W4Nb3Mo (Cm)

This crystal was built from WMo (P21/m) by replacing 75% of the Mo by Nb in an ordered pattern.

How was it computed?
We optimised the atoms and lattice with plane-wave r2SCAN, keeping the symmetry. For comparison we relaxed it with the hybrid HSE06 and PBEsol.

Computing times, on virtual CPUs of a shared AMD EPYC server
Method | k-points | One run
r2SCAN | 9×9×8 | 2.9 min on 1 CPU
PBEsol | 9×9×8 | 2 min on 1 CPU
HSE06 | 7×7×7 | 1.7 min on 8 CPUs
One run is the wall time to compute the 8-atom cell from scratch, at fixed geometry with those k-points, plus any analysis of its bands, orbitals and charges, which differs between methods.

HSE06 tends to make a metal's bands too wide and its moments too large, so a GGA is often nearer to measurement. The density of states is a broadened average over interpolated bands, and can be 20% or more from the value at the Fermi level itself.

Where are the atoms?
data_W4Nb3Mo
_symmetry_space_group_name_H-M 'Cm'
_symmetry_Int_Tables_number 8
_cell_length_a 5.551
_cell_length_b 9.065
_cell_length_c 5.569
_cell_angle_alpha 90
_cell_angle_beta 109.49
_cell_angle_gamma 90
loop_
_atom_site_label
_atom_site_fract_x
_atom_site_fract_y
_atom_site_fract_z
Nb1 0.4991 0.252 0.1256
Mo1 0.7492 0 0.873
Nb2 0.2494 0 0.8732
W1 0.4994 0.2482 0.6225
W2 0.7522 0 0.3786
W3 0.2523 0 0.3789

What is known of its stability?
At 0 K, r2SCAN finds no imaginary vibration at the zone centre. Its r2SCAN energy of mixing from WMo and WNb in the P21/m structure is −33 meV/atom.

What does the calculation predict?
Property | Method and value
Formation energy (eV/atom) | r2SCAN gives −0.066, HSE06 gives −0.068, PBEsol gives −0.073
Volume per atom (Å³) | r2SCAN gives 16.51, HSE06 gives 16.34, PBEsol gives 16.21
Bulk modulus (GPa) | PBEsol gives 263
Density of states within 0.4 eV of E_F (states/eV per atom) | r2SCAN gives 0.52, HSE06 gives 0.46, PBEsol gives 0.53
Shear modulus (GPa) | PBEsol gives 110

It has no band gap in r2SCAN, and the states at the Fermi level are mainly W d and Nb d. It has none in HSE06 either. The machine-learned potential SevenNet-l3i5 disagrees on the shear modulus, giving 60 GPa.